Computed properties of Ti4GeBCP (P3m1)

This crystal was derived from Ti4GeC2P (P-6m2) by making a 1 + 1 superlattice of C and B (0001) planes (on the ordered crystal's own axes).

The geometry is from r2SCAN (VASP, 520 eV cutoff) under symmetry constraints. Single-point runs followed with LDA (VASP). Values from PBEsol (GPAW) and the machine-learned potential PET-OMat-S follow a separate relaxation.

Computing times, on virtual CPUs of a shared Intel Xeon server
Method | k-points | One run
r2SCAN (VASP) | 14×14×3 | not given
r2SCAN (GPAW) | 14×14×3 | 3 min on 8 CPUs
PBEsol (GPAW) | 14×14×3 | 64 s on 8 CPUs
LDA (VASP) | 14×14×3 | not given
v2-sregTM (VASP) | 14×14×3 | not given
LAK (VASP) | 14×14×3 | not given
PET-OMat-S | n/a | under 1 s on 1 CPU
One run is the wall time to compute the 8-atom cell from scratch, at fixed geometry with those k-points, plus any analysis of its bands, orbitals and charges, which differs between methods.

The formation energy's elemental references include diamond-cubic C and orthorhombic P. The density of states is a broadened average over interpolated bands, and can be 20% or more from the value at the Fermi level itself.

The crystal is trigonal (P3m1). Its primitive cell in JSON:
{"lattice_angstrom": [[3.1948, 0.0, 0.0], [-1.5974, 2.7668, 0.0], [0.0, 0.0, 12.1813]], "species": ["B", "C", "P", "Ti", "Ti", "Ti", "Ti", "Ge"], "fractional": [[0.6667, 0.3333, 0.2617], [0.6667, 0.3333, 0.7387], [0.3333, 0.6667, 0.5035], [0.0, 0.0, 0.3654], [0.0, 0.0, 0.6412], [0.3333, 0.6667, 0.1624], [0.3333, 0.6667, 0.831], [0.0, 0.0, 0.9962]]}

At 0 K, PET-OMat-S finds no imaginary vibration in a supercell of 32 atoms.

Property | Method and value
Formation energy (eV/atom) | r2SCAN gives −0.886, PBEsol gives −0.850, PET-OMat-S gives −0.812
Volume per atom (Å³) | r2SCAN gives 13.46, PBEsol gives 13.09, PET-OMat-S gives 13.49
Bulk modulus (GPa) | PET-OMat-S gives 150
Density of states within 0.4 eV of E_F (states/eV per atom) | r2SCAN gives 0.44, PBEsol gives 0.49, LDA gives 0.50

It has no band gap in r2SCAN, and the states at the Fermi level are mainly Ti d.